Relaxed structures: Be10HfZr

One point defect at a time was put into Be10HfZr: Hf-on-Be antisite (site 2 of 3); Be vacancy (site 3 of 3). The perfect cell has 36 atoms. Its lattice was held, and the atoms relaxed.

Be10HfZr (P6/mmm), relaxed in r2SCAN:
{"group": "P6/mmm", "cell": {"a": 4.54, "c": 6.898}, "sites": [["Be", "2c", "1/3", "2/3", 0], ["Be", "2d", "1/3", "2/3", 0.5], ["Be", "6i", 0, 0.5, 0.2484], ["Hf", "1a", 0, 0, 0], ["Zr", "1b", 0, 0, 0.5]]}

A neutral Hf-on-Be antisite (site 2 of 3) in Be10HfZr (P6/mmm), 36-atom cell, relaxed in r2SCAN:
{"group": "R32", "cell": {"a": 7.863, "c": 20.693}, "sites": [["Be", "3b", 0, 0, 0.5], ["Be", "6c", 0, 0, 0.1655], ["Be", "6c", 0, 0, 0.3328], ["Be", "9d", 0, 0.3316, 0], ["Be", "9e", 0, 0.3236, 0.5], ["Be", "18f", 0.0017, 0.1644, 0.4175], ["Be", "18f", 0.0021, 0.1852, 0.0905], ["Be", "18f", 0.003, 0.1662, 0.2483], ["Hf", "3a", 0, 0, 0], ["Hf", "9e", 0, 0.6644, 0.5], ["Zr", "9d", 0, 0.6551, 0]]}

A neutral Hf-on-Be antisite (site 2 of 3) in Be10HfZr (P6/mmm), 36-atom cell, relaxed in PBE:
{"group": "R32", "cell": {"a": 7.87, "c": 20.683}, "sites": [["Be", "3b", 0, 0, 0.5], ["Be", "6c", 0, 0, 0.1654], ["Be", "6c", 0, 0, 0.3328], ["Be", "9d", 0, 0.3317, 0], ["Be", "9e", 0, 0.3233, 0.5], ["Be", "18f", 0.0015, 0.1642, 0.4174], ["Be", "18f", 0.0022, 0.186, 0.0906], ["Be", "18f", 0.0029, 0.166, 0.2484], ["Hf", "3a", 0, 0, 0], ["Hf", "9e", 0, 0.6644, 0.5], ["Zr", "9d", 0, 0.6543, 0]]}

A neutral Be vacancy (site 3 of 3) in Be10HfZr (P6/mmm), 36-atom cell, relaxed in r2SCAN:
35
Lattice="-6.8099 3.9317 0 -6.8099 -3.9317 0 4.54 0 6.8977" pbc="T T T"
Be -11.346 -1.286 0.029
Be -6.792 -1.317 0.004
Be -2.29 -1.321 0.001
Hf -4.539 0 0.026
Be -11.346 1.286 0.029
Be -6.792 1.317 0.004
Be -2.29 1.321 0.001
Be -7.944 -1.966 1.712
Be -5.674 -1.902 1.714
Be -3.406 -1.901 1.719
Be -6.802 0 1.714
Be -2.278 0 1.707
Be -5.674 1.902 1.714
Be -3.406 1.901 1.719
Be -7.944 1.966 1.712
Be -4.545 -2.629 3.433
Be -6.798 -1.309 3.448
Be -2.279 -1.308 3.443
Zr -4.539 0 3.425
Be -6.798 1.309 3.448
Be -2.279 1.308 3.443
Be -4.545 2.629 3.433
Zr -9.075 0 3.463
Zr -0.007 0 3.471
Be -5.677 -1.962 5.184
Be -3.406 -1.957 5.189
Be -1.132 -1.961 5.178
Be -6.81 0 5.213
Be -2.264 0 5.184
Be 2.264 0 5.155
Be -5.677 1.962 5.184
Be -3.406 1.957 5.189
Be -1.132 1.961 5.178
Hf -4.516 0 6.864
Hf 4.516 0 6.868

A neutral Be vacancy (site 3 of 3) in Be10HfZr (P6/mmm), 36-atom cell, relaxed in PBE:
35
Lattice="-6.8155 3.9349 0 -6.8155 -3.9349 0 4.5437 0 6.8944" pbc="T T T"
Be -11.355 -1.288 0.027
Be -6.799 -1.319 0.004
Be -2.29 -1.323 0
Hf -4.543 0 0.026
Be -11.355 1.288 0.027
Be -6.799 1.319 0.004
Be -2.29 1.323 0
Be -7.951 -1.968 1.713
Be -5.679 -1.902 1.715
Be -3.409 -1.902 1.719
Be -6.808 0 1.716
Be -2.279 0 1.708
Be -5.679 1.902 1.715
Be -3.409 1.902 1.719
Be -7.951 1.968 1.713
Be -4.549 -2.63 3.432
Be -6.804 -1.312 3.447
Be -2.281 -1.31 3.442
Zr -4.543 0 3.422
Be -6.804 1.312 3.447
Be -2.281 1.31 3.442
Be -4.549 2.63 3.432
Zr -9.083 0 3.459
Zr -0.007 0 3.47
Be -5.682 -1.964 5.18
Be -3.408 -1.959 5.185
Be -1.134 -1.962 5.173
Be -6.817 0 5.209
Be -2.267 0 5.18
Be 2.267 0 5.151
Be -5.682 1.964 5.18
Be -3.408 1.959 5.185
Be -1.134 1.962 5.173
Hf -4.521 0 6.862
Hf 4.521 0 6.87
